Relaxed structures: InAl5AsSb5

In InAl5AsSb5, one Al atom in 20 (site 1 of 5) was replaced by Ge, Cd or Pb. All runs used one cell of 48 atoms, in which the atoms and the lattice relaxed.

Ge substituting for Al (site 1 of 5) in InAl5AsSb5 (P3m1), 1 in 20, spin-polarized, relaxed in r2SCAN:
{"group": "P3m1", "cell": {"a": 8.745, "c": 21.303}, "sites": [["Al", "1a", 0, 0, 0.4975], ["Al", "1b", "1/3", "2/3", 0.3307], ["Al", "1b", "1/3", "2/3", 0.8319], ["Al", "1c", "2/3", "1/3", 0.665], ["Al", "3d", 0.1667, 0.3333, 0.6648], ["Al", "3d", 0.3334, 0.1667, 0.3304], ["Al", "3d", 0.3345, 0.1673, 0.8322], ["Al", "3d", 0.5001, 0.0001, 0.4977], ["Al", "3d", 0.5011, 0.0021, 0.9992], ["As", "1b", "1/3", "2/3", 0.2154], ["As", "3d", 0.3335, 0.1668, 0.215], ["Ge", "1a", 0, 0, 0.0009], ["In", "1c", "2/3", "1/3", 0.1755], ["In", "3d", 0.1666, 0.3333, 0.1761], ["Sb", "1a", 0, 0, 0.3721], ["Sb", "1a", 0, 0, 0.8731], ["Sb", "1b", "1/3", "2/3", 0.7066], ["Sb", "1c", "2/3", "1/3", 0.0418], ["Sb", "1c", "2/3", "1/3", 0.5396], ["Sb", "3d", 0.0003, 0.5002, 0.8739], ["Sb", "3d", 0.1666, 0.3333, 0.5394], ["Sb", "3d", 0.1702, 0.3403, 0.0422], ["Sb", "3d", 0.333, 0.1665, 0.7068], ["Sb", "3d", 0.5001, 0.0002, 0.3723]]}

Ge substituting for Al (site 1 of 5) in InAl5AsSb5 (P3m1), 1 in 20, spin-polarized, relaxed in PBEsol:
{"group": "P3m1", "cell": {"a": 8.717, "c": 21.219}, "sites": [["Al", "1a", 0, 0, 0.4976], ["Al", "1b", "1/3", "2/3", 0.3307], ["Al", "1b", "1/3", "2/3", 0.8319], ["Al", "1c", "2/3", "1/3", 0.6652], ["Al", "3d", 0.1666, 0.3333, 0.6649], ["Al", "3d", 0.3334, 0.1667, 0.3304], ["Al", "3d", 0.3343, 0.1671, 0.8324], ["Al", "3d", 0.5001, 0.0002, 0.4977], ["Al", "3d", 0.5012, 0.0024, 0.9992], ["As", "1b", "1/3", "2/3", 0.2149], ["As", "3d", 0.3335, 0.1667, 0.2146], ["Ge", "1a", 0, 0, 0.0013], ["In", "1c", "2/3", "1/3", 0.1755], ["In", "3d", 0.1666, 0.3333, 0.1759], ["Sb", "1a", 0, 0, 0.3721], ["Sb", "1a", 0, 0, 0.8736], ["Sb", "1b", "1/3", "2/3", 0.7065], ["Sb", "1c", "2/3", "1/3", 0.0421], ["Sb", "1c", "2/3", "1/3", 0.5397], ["Sb", "3d", 0.0003, 0.5002, 0.8739], ["Sb", "3d", 0.1667, 0.3333, 0.5394], ["Sb", "3d", 0.1701, 0.3402, 0.0422], ["Sb", "3d", 0.3328, 0.1664, 0.7069], ["Sb", "3d", 0.5001, 0.0002, 0.3722]]}

Cd substituting for Al (site 1 of 5) in InAl5AsSb5 (P3m1), 1 in 20, spin-polarized, relaxed in r2SCAN:
{"group": "P3m1", "cell": {"a": 8.734, "c": 21.388}, "sites": [["Al", "1a", 0, 0, 0.4978], ["Al", "1b", "1/3", "2/3", 0.3326], ["Al", "1b", "1/3", "2/3", 0.8327], ["Al", "1c", "2/3", "1/3", 0.6629], ["Al", "3d", 0.0003, 0.5001, 0.4977], ["Al", "3d", 0.001, 0.5005, 0.0001], ["Al", "3d", 0.1667, 0.3335, 0.6649], ["Al", "3d", 0.3333, 0.1667, 0.3306], ["Al", "3d", 0.334, 0.167, 0.8306], ["As", "1b", "1/3", "2/3", 0.2185], ["As", "3d", 0.3331, 0.1666, 0.2157], ["Cd", "1a", 0, 0, 0.9969], ["In", "1c", "2/3", "1/3", 0.1748], ["In", "3d", 0.1681, 0.3362, 0.1757], ["Sb", "1a", 0, 0, 0.3726], ["Sb", "1a", 0, 0, 0.868], ["Sb", "1b", "1/3", "2/3", 0.7072], ["Sb", "1c", "2/3", "1/3", 0.0417], ["Sb", "1c", "2/3", "1/3", 0.5384], ["Sb", "3d", 0.1667, 0.3335, 0.5397], ["Sb", "3d", 0.1711, 0.3422, 0.0441], ["Sb", "3d", 0.3355, 0.1678, 0.7055], ["Sb", "3d", 0.5003, 0.0006, 0.8744], ["Sb", "3d", 0.5004, 0.0007, 0.3729]]}

Cd substituting for Al (site 1 of 5) in InAl5AsSb5 (P3m1), 1 in 20, spin-polarized, relaxed in PBEsol:
{"group": "P3m1", "cell": {"a": 8.706, "c": 21.294}, "sites": [["Al", "1a", 0, 0, 0.4978], ["Al", "1b", "1/3", "2/3", 0.3326], ["Al", "1b", "1/3", "2/3", 0.8329], ["Al", "1c", "2/3", "1/3", 0.6629], ["Al", "3d", 0.0004, 0.5002, 0.4977], ["Al", "3d", 0.0015, 0.5007, 0.0004], ["Al", "3d", 0.1667, 0.3335, 0.6651], ["Al", "3d", 0.3332, 0.1666, 0.3305], ["Al", "3d", 0.3341, 0.1671, 0.8309], ["As", "1b", "1/3", "2/3", 0.218], ["As", "3d", 0.3331, 0.1665, 0.2152], ["Cd", "1a", 0, 0, 0.9971], ["In", "1c", "2/3", "1/3", 0.1747], ["In", "3d", 0.1681, 0.3362, 0.1754], ["Sb", "1a", 0, 0, 0.3725], ["Sb", "1a", 0, 0, 0.8685], ["Sb", "1b", "1/3", "2/3", 0.7073], ["Sb", "1c", "2/3", "1/3", 0.0418], ["Sb", "1c", "2/3", "1/3", 0.5383], ["Sb", "3d", 0.1667, 0.3335, 0.5397], ["Sb", "3d", 0.1701, 0.3403, 0.0439], ["Sb", "3d", 0.3356, 0.1678, 0.7056], ["Sb", "3d", 0.5003, 0.0006, 0.8746], ["Sb", "3d", 0.5004, 0.0008, 0.3727]]}

Pb substituting for Al (site 1 of 5) in InAl5AsSb5 (P3m1), 1 in 20, spin-polarized, relaxed in r2SCAN:
{"group": "P3m1", "cell": {"a": 8.772, "c": 21.415}, "sites": [["Al", "1a", 0, 0, 0.4977], ["Al", "1b", "1/3", "2/3", 0.3334], ["Al", "1b", "1/3", "2/3", 0.8317], ["Al", "1c", "2/3", "1/3", 0.6618], ["Al", "3d", 0.0002, 0.5001, 0.4976], ["Al", "3d", 0.1668, 0.3336, 0.6644], ["Al", "3d", 0.3335, 0.1668, 0.331], ["Al", "3d", 0.3385, 0.1693, 0.8294], ["Al", "3d", 0.5011, 0.0022, 0.9993], ["As", "1b", "1/3", "2/3", 0.2194], ["As", "3d", 0.3339, 0.167, 0.2159], ["In", "1c", "2/3", "1/3", 0.1759], ["In", "3d", 0.1679, 0.3359, 0.1789], ["Pb", "1a", 0, 0, 0.9991], ["Sb", "1a", 0, 0, 0.3725], ["Sb", "1a", 0, 0, 0.8613], ["Sb", "1b", "1/3", "2/3", 0.7065], ["Sb", "1c", "2/3", "1/3", 0.0422], ["Sb", "1c", "2/3", "1/3", 0.5378], ["Sb", "3d", 0.0001, 0.5001, 0.8738], ["Sb", "3d", 0.1667, 0.3335, 0.5393], ["Sb", "3d", 0.1795, 0.3591, 0.0464], ["Sb", "3d", 0.3359, 0.1679, 0.7047], ["Sb", "3d", 0.5004, 0.0008, 0.373]]}

Pb substituting for Al (site 1 of 5) in InAl5AsSb5 (P3m1), 1 in 20, spin-polarized, relaxed in PBEsol:
{"group": "P3m1", "cell": {"a": 8.743, "c": 21.327}, "sites": [["Al", "1a", 0, 0, 0.4977], ["Al", "1b", "1/3", "2/3", 0.3335], ["Al", "1b", "1/3", "2/3", 0.8317], ["Al", "1c", "2/3", "1/3", 0.662], ["Al", "3d", 0.0002, 0.5001, 0.4977], ["Al", "3d", 0.1668, 0.3335, 0.6645], ["Al", "3d", 0.3334, 0.1667, 0.3309], ["Al", "3d", 0.3384, 0.1692, 0.8295], ["Al", "3d", 0.5016, 0.0031, 0.9991], ["As", "1b", "1/3", "2/3", 0.2191], ["As", "3d", 0.3338, 0.1669, 0.2155], ["In", "1c", "2/3", "1/3", 0.176], ["In", "3d", 0.168, 0.3359, 0.1787], ["Pb", "1a", 0, 0, 0.9998], ["Sb", "1a", 0, 0, 0.3724], ["Sb", "1a", 0, 0, 0.8621], ["Sb", "1b", "1/3", "2/3", 0.7065], ["Sb", "1c", "2/3", "1/3", 0.0426], ["Sb", "1c", "2/3", "1/3", 0.5378], ["Sb", "3d", 0.0001, 0.5001, 0.8737], ["Sb", "3d", 0.1667, 0.3334, 0.5393], ["Sb", "3d", 0.18, 0.36, 0.0464], ["Sb", "3d", 0.3357, 0.1678, 0.7047], ["Sb", "3d", 0.5005, 0.001, 0.3729]]}
